HfWCN (P3m1)

This crystal was derived from HfMoCN (P3m1; itself made from NbN by substitution) by replacing Mo by W.

We optimised the atoms and lattice with plane-wave PBEsol in VASP, keeping the symmetry. For comparison we relaxed it with the machine-learned potential PET-OMat-S.

Computing times, on virtual CPUs of a shared server
Method | k-points | One run
PBEsol (VASP) | 15×15×7 | 86 s on 1 CPU
rSCAN (VASP) | 15×15×7 | 5.2 min on 1 CPU
PET-OMat-S | n/a | under 1 s on 1 CPU
One run is the wall time to compute the 4-atom cell from scratch, at fixed geometry with those k-points, plus any analysis of its bands, orbitals and charges, which differs between methods.

The density of states is a broadened average over interpolated bands, and can be 20% or more from the value at the Fermi level itself. The formation energy's elemental references include diamond-cubic C. The Fermi velocity is from interpolated bands, which at times puts it 10 to 20% too low.

Property | PBEsol | PET-OMat-S
Formation energy (eV/atom) | −0.735 | −0.694
Volume per atom (Å³) | 11.00 | 11.30
Bulk modulus (GPa) | n/a | 299
Density of states at E_F (states/eV per atom) | 0.36 | n/a
Mean Fermi velocity (10⁵ m/s) | 3.7 | n/a

It has no band gap in PBEsol.

At 0 K, PET-OMat-S finds no imaginary vibration in a supercell of 16 atoms.

{"space_group": "P3m1 (No. 156)", "abc_angstrom": [2.97, 2.97, 5.76], "angles": [90, 90, 120], "sites": [["C", "1c", 0.6667, 0.3333, 0.0193], ["N", "1c", 0.6667, 0.3333, 0.4834], ["W", "1b", 0.3333, 0.6667, 0.2472], ["Hf", "1b", 0.3333, 0.6667, 0.7501]]}